Relaxed structures: HfNi2Si2

The amount of Pd in HfNi2Si2 was varied, by putting it in place of one Si atom in cells of 45, 25 and 10 atoms. In each cell the atoms and the lattice relaxed.

HfNi2Si2 (I4/mmm), relaxed in LAK (VASP):
{"group": "I4/mmm", "cell": {"a": 3.745, "c": 9.736}, "sites": [["Hf", "2a", 0, 0, 0], ["Ni", "4d", 0, 0.5, 0.25], ["Si", "4e", 0, 0, 0.3823]]}

Pd substituting for Si in HfNi2Si2 (I4/mmm), 5.56% Pd, relaxed in r2SCAN (our DFT code):
{"group": "I4mm", "cell": {"a": 11.199, "c": 9.665}, "sites": [["Hf", "2a", 0, 0, 0.6662], ["Hf", "8c", 0.1698, 0.1698, 0.1682], ["Hf", "8d", 0, 0.3345, 0.6663], ["Ni", "4b", 0, 0.5, 0.4178], ["Ni", "8d", 0, 0.1689, 0.4195], ["Ni", "8d", 0, 0.1704, 0.9067], ["Ni", "16e", 0.1661, 0.333, 0.9166], ["Pd", "2a", 0, 0, 0.0694], ["Si", "2a", 0, 0, 0.2983], ["Si", "8c", 0.1672, 0.1672, 0.5463], ["Si", "8c", 0.1674, 0.1674, 0.7845], ["Si", "8d", 0, 0.3319, 0.0473], ["Si", "8d", 0, 0.3335, 0.2857]]}

Pd substituting for Si in HfNi2Si2 (I4/mmm), 5.56% Pd, relaxed in PBEsol (our DFT code):
{"group": "I4mm", "cell": {"a": 11.157, "c": 9.657}, "sites": [["Hf", "2a", 0, 0, 0.666], ["Hf", "8c", 0.1694, 0.1694, 0.1679], ["Hf", "8d", 0, 0.3344, 0.6663], ["Ni", "4b", 0, 0.5, 0.4178], ["Ni", "8d", 0, 0.1693, 0.4197], ["Ni", "8d", 0, 0.1693, 0.9072], ["Ni", "16e", 0.166, 0.3329, 0.9164], ["Pd", "2a", 0, 0, 0.0706], ["Si", "2a", 0, 0, 0.2991], ["Si", "8c", 0.1673, 0.1673, 0.5465], ["Si", "8c", 0.1674, 0.1674, 0.784], ["Si", "8d", 0, 0.3317, 0.0473], ["Si", "8d", 0, 0.3336, 0.2854]]}

Pd substituting for Si in HfNi2Si2 (I4/mmm), 5.56% Pd, relaxed in SG4 (VASP):
{"group": "I4mm", "cell": {"a": 11.148, "c": 9.66}, "sites": [["Hf", "2a", 0, 0, 0.6658], ["Hf", "8c", 0.1691, 0.1691, 0.168], ["Hf", "8d", 0, 0.3343, 0.6662], ["Ni", "4b", 0, 0.5, 0.4179], ["Ni", "8d", 0, 0.1692, 0.9074], ["Ni", "8d", 0, 0.1693, 0.4198], ["Ni", "16e", 0.1659, 0.3329, 0.9163], ["Pd", "2a", 0, 0, 0.0703], ["Si", "2a", 0, 0, 0.2988], ["Si", "8c", 0.1674, 0.1674, 0.5468], ["Si", "8c", 0.1675, 0.1675, 0.7836], ["Si", "8d", 0, 0.3317, 0.0477], ["Si", "8d", 0, 0.3336, 0.2851]]}

Pd substituting for Si in HfNi2Si2 (I4/mmm), 5.56% Pd, relaxed in HSE06 (our DFT code):
{"group": "I4mm", "cell": {"a": 11.27, "c": 9.559}, "sites": [["Hf", "2a", 0, 0, 0.6653], ["Hf", "8c", 0.17, 0.17, 0.168], ["Hf", "8d", 0, 0.3344, 0.6665], ["Ni", "4b", 0, 0.5, 0.4175], ["Ni", "8d", 0, 0.1695, 0.4193], ["Ni", "8d", 0, 0.1714, 0.9067], ["Ni", "16e", 0.1657, 0.3326, 0.9165], ["Pd", "2a", 0, 0, 0.0706], ["Si", "2a", 0, 0, 0.3017], ["Si", "8c", 0.167, 0.167, 0.786], ["Si", "8c", 0.1671, 0.1671, 0.5442], ["Si", "8d", 0, 0.3326, 0.0461], ["Si", "8d", 0, 0.3337, 0.2872]]}

Pd substituting for Si in HfNi2Si2 (I4/mmm), 10% Pd, relaxed in r2SCAN (our DFT code):
{"group": "I4", "cell": {"a": 8.338, "c": 9.749}, "sites": [["Hf", "2a", 0, 0, 0.7983], ["Hf", "8c", 0.1017, 0.3059, 0.3014], ["Ni", "4b", 0, 0.5, 0.0493], ["Ni", "8c", 0.0991, 0.7969, 0.5551], ["Ni", "8c", 0.0992, 0.7972, 0.0384], ["Pd", "2a", 0, 0, 0.2052], ["Si", "2a", 0, 0, 0.4329], ["Si", "8c", 0.1033, 0.3024, 0.9165], ["Si", "8c", 0.1052, 0.303, 0.6798]]}

Pd substituting for Si in HfNi2Si2 (I4/mmm), 10% Pd, relaxed in PBEsol (our DFT code):
{"group": "I4", "cell": {"a": 8.306, "c": 9.74}, "sites": [["Hf", "2a", 0, 0, 0.798], ["Hf", "8c", 0.1015, 0.3051, 0.3012], ["Ni", "4b", 0, 0.5, 0.049], ["Ni", "8c", 0.0986, 0.7985, 0.0386], ["Ni", "8c", 0.0993, 0.7965, 0.5555], ["Pd", "2a", 0, 0, 0.206], ["Si", "2a", 0, 0, 0.4334], ["Si", "8c", 0.1034, 0.3026, 0.916], ["Si", "8c", 0.1055, 0.3035, 0.6798]]}

Pd substituting for Si in HfNi2Si2 (I4/mmm), 10% Pd, relaxed in SG4 (VASP):
{"group": "I4", "cell": {"a": 8.3, "c": 9.745}, "sites": [["Hf", "2a", 0, 0, 0.7979], ["Hf", "8c", 0.1015, 0.3047, 0.3012], ["Ni", "4b", 0, 0.5, 0.0489], ["Ni", "8c", 0.0986, 0.7986, 0.0388], ["Ni", "8c", 0.0994, 0.7965, 0.5554], ["Pd", "2a", 0, 0, 0.2058], ["Si", "2a", 0, 0, 0.4332], ["Si", "8c", 0.1032, 0.3026, 0.9157], ["Si", "8c", 0.1054, 0.3035, 0.6802]]}

Pd substituting for Si in HfNi2Si2 (I4/mmm), 10% Pd, relaxed in HSE06 (our DFT code):
{"group": "I4", "cell": {"a": 8.393, "c": 9.641}, "sites": [["Hf", "2a", 0, 0, 0.7969], ["Hf", "8c", 0.1013, 0.3057, 0.3015], ["Ni", "4b", 0, 0.5, 0.0491], ["Ni", "8c", 0.0992, 0.7965, 0.5551], ["Ni", "8c", 0.0992, 0.7957, 0.038], ["Pd", "2a", 0, 0, 0.2062], ["Si", "2a", 0, 0, 0.436], ["Si", "8c", 0.1033, 0.3016, 0.9179], ["Si", "8c", 0.105, 0.3025, 0.6782]]}

Pd substituting for Si in HfNi2Si2 (I4/mmm), 25% Pd, relaxed in r2SCAN (our DFT code):
10
Lattice="3.7074 -3.7074 0 -3.7409 -3.7409 0 1.8537 -1.8537 -5.0039" pbc="T T T"
Hf 1.837 -5.578 -4.95
Hf 1.854 -1.854 -4.972
Si -0.017 -3.724 -3.909
Si 3.707 -3.707 -3.706
Ni 1.866 -7.413 -2.578
Ni 3.672 -5.607 -2.578
Ni 0.001 -5.549 -2.578
Ni 1.808 -3.742 -2.578
Si 1.837 -5.578 -1.225
Pd 1.854 -1.854 -0.951

Pd substituting for Si in HfNi2Si2 (I4/mmm), 25% Pd, relaxed in PBEsol (our DFT code):
10
Lattice="3.6955 -3.6955 0 -3.7222 -3.7222 0 1.8478 -1.8478 -4.9949" pbc="T T T"
Hf 1.848 -1.848 -4.98
Hf 1.834 -5.557 -4.945
Si -0.013 -3.709 -3.907
Si 3.696 -3.696 -3.699
Ni 1.866 -7.393 -2.567
Ni 3.671 -5.588 -2.567
Ni -0.002 -5.525 -2.567
Ni 1.803 -3.72 -2.567
Si 1.834 -5.557 -1.227
Pd 1.848 -1.848 -0.944

Pd substituting for Si in HfNi2Si2 (I4/mmm), 25% Pd, relaxed in SG4 (VASP):
10
Lattice="3.6926 -3.6926 0 -3.7178 -3.7178 0 1.8463 -1.8463 -4.9999" pbc="T T T"
Hf 1.834 -5.552 -4.952
Hf 1.846 -1.846 -4.986
Si -0.013 -3.705 -3.913
Si 3.693 -3.693 -3.708
Ni 1.865 -7.387 -2.568
Ni 3.669 -5.583 -2.568
Ni -0.001 -5.52 -2.568
Ni 1.802 -3.716 -2.568
Si 1.834 -5.552 -1.222
Pd 1.846 -1.846 -0.947

Pd substituting for Si in HfNi2Si2 (I4/mmm), 25% Pd, relaxed in LDA (Quantum ESPRESSO):
10
Lattice="3.664 -3.664 0 -3.6906 -3.6906 0 1.832 -1.832 -4.9502" pbc="T T T"
Hf 1.819 -5.509 -4.902
Hf 1.832 -1.832 -4.941
Si -0.013 -3.677 -3.875
Si 3.664 -3.664 -3.655
Ni 1.853 -7.332 -2.543
Ni -0.004 -5.475 -2.543
Ni 3.642 -5.544 -2.543
Ni 1.784 -3.686 -2.543
Si 1.819 -5.509 -1.222
Pd 1.832 -1.832 -0.932

Pd substituting for Si in HfNi2Si2 (I4/mmm), 25% Pd, relaxed in LAK (VASP):
10
Lattice="3.7277 -3.7277 0 -3.7708 -3.7708 0 1.8638 -1.8638 -5.0886" pbc="T T T"
Hf 1.842 -5.613 -5.031
Hf 1.864 -1.864 -5.008
Si -0.022 -3.749 -3.986
Si 3.728 -3.728 -3.794
Ni 1.866 -7.445 -2.634
Ni 0.011 -5.589 -2.634
Ni 3.674 -5.637 -2.634
Ni 1.818 -3.781 -2.634
Si 1.842 -5.613 -1.208
Pd 1.864 -1.864 -0.969

Pd substituting for Si in HfNi2Si2 (I4/mmm), 25% Pd, relaxed in HSE06 (our DFT code):
10
Lattice="3.7162 -3.7162 0 -3.7612 -3.7612 0 1.8581 -1.8581 -4.9711" pbc="T T T"
Hf 1.858 -1.858 -4.964
Hf 1.836 -5.597 -4.918
Si -0.022 -3.739 -3.886
Si 3.716 -3.716 -3.646
Ni 1.865 -7.436 -2.564
Ni -0.004 -5.567 -2.564
Ni 3.675 -5.627 -2.564
Ni 1.806 -3.757 -2.564
Si 1.836 -5.597 -1.235
Pd 1.858 -1.858 -0.924
